Relaxed structures: In2Ga2S2TeSe

In In2Ga2S2TeSe, a fraction x of the Ga atoms was replaced by Al. Every composition used one cell of 8 atoms with 2 of these sites, and the atoms and the lattice relaxed.

In2AlGaS2TeSe (Pm), relaxed in PBEsol (our DFT code):
{"group": "Pm", "cell": {"a": 4.709, "b": 3.967, "c": 10.477, "beta": 90.58}, "sites": [["Al", "1b", 0.3691, 0.5, 0.6309], ["Ga", "1a", 0.6629, 0, 0.1243], ["In", "1a", 0.8731, 0, 0.8876], ["In", "1b", 0.1224, 0.5, 0.3983], ["S", "1a", 0.7921, 0, 0.3391], ["S", "1b", 0.2041, 0.5, 0.8336], ["Se", "1a", 0.682, 0, 0.6451], ["Te", "1b", 0.2943, 0.5, 0.1412]]}

In2AlGaS2TeSe (Pm), relaxed in LDA (VASP):
{"group": "Pm", "cell": {"a": 4.586, "b": 3.943, "c": 10.416, "beta": 90.42}, "sites": [["Al", "1b", 0.3702, 0.5, 0.63], ["Ga", "1a", 0.6633, 0, 0.124], ["In", "1a", 0.8716, 0, 0.8875], ["In", "1b", 0.1213, 0.5, 0.3987], ["S", "1a", 0.7832, 0, 0.3403], ["S", "1b", 0.2124, 0.5, 0.8352], ["Se", "1a", 0.6913, 0, 0.6437], ["Te", "1b", 0.2868, 0.5, 0.1407]]}

In2Al2S2TeSe (Pm), relaxed in LDA (VASP):
{"group": "Pm", "cell": {"a": 4.401, "b": 3.954, "c": 10.584, "beta": 90.38}, "sites": [["Al", "1a", 0.6796, 0, 0.1286], ["Al", "1b", 0.3698, 0.5, 0.6307], ["In", "1a", 0.8573, 0, 0.8848], ["In", "1b", 0.1261, 0.5, 0.3988], ["S", "1a", 0.768, 0, 0.3416], ["S", "1b", 0.2211, 0.5, 0.8345], ["Se", "1a", 0.7042, 0, 0.6411], ["Te", "1b", 0.2739, 0.5, 0.1397]]}
